Ag3AuAl4 (I4mm)

Ag3AuAl4 was derived from AuAl (P4/nmm) by replacing 75% of the Au by Ag in an ordered pattern.

How was it computed?
We optimised the atoms and lattice with plane-wave r2SCAN in our DFT code, keeping the symmetry. For comparison we relaxed it with PBEsol (our DFT code) and the machine-learned potential PET-OMAD-S.

Computing times, on virtual CPUs of a shared Intel Xeon server
Method | k-points | One run
r2SCAN (our DFT code) | 8×8×8 | 2.7 min on 1 CPU
PBEsol (our DFT code) | 8×8×8 | 2.2 min on 1 CPU
PET-OMAD-S | n/a | under 1 s on 1 CPU
One run is the wall time to compute the 8-atom cell from scratch, at fixed geometry with those k-points, plus any analysis of its bands, orbitals and charges, which differs between methods.

The density of states is a broadened average over interpolated bands, and can be 20% or more from the value at the Fermi level itself.

What does the calculation predict?
Method | Formation energy (eV/atom) | Volume per atom (Å³) | Density of states within 0.4 eV of E_F (states/eV per atom)
r2SCAN | −0.112 | 16.48 | 0.24
PBEsol | −0.172 | 16.28 | 0.25
PET-OMAD-S | −0.171 | 16.27 | n/a

It has no band gap in r2SCAN. RPA@r2SCAN in the program VASP has no result, as it didn't converge within the allowed steps.

What is known of its stability?
At 0 K, r2SCAN finds it unstable, with imaginary vibration at the zone centre (down to 36i cm⁻¹).

Where are the atoms?
The crystal is tetragonal (I4mm). Its primitive cell in extended XYZ format, in Å:
8
Lattice="-3.4714 3.4714 0 -3.4714 -3.4714 0 3.4714 0 5.4713" pbc="T T T"
Al 1.736 0 3.497
Al -1.736 0 3.497
Al -3.471 -1.736 1.97
Al -3.471 1.736 2.002
Ag -5.207 0 0.798
Ag -1.736 0 0.798
Ag 0 1.736 4.701
Au 0 -1.736 4.623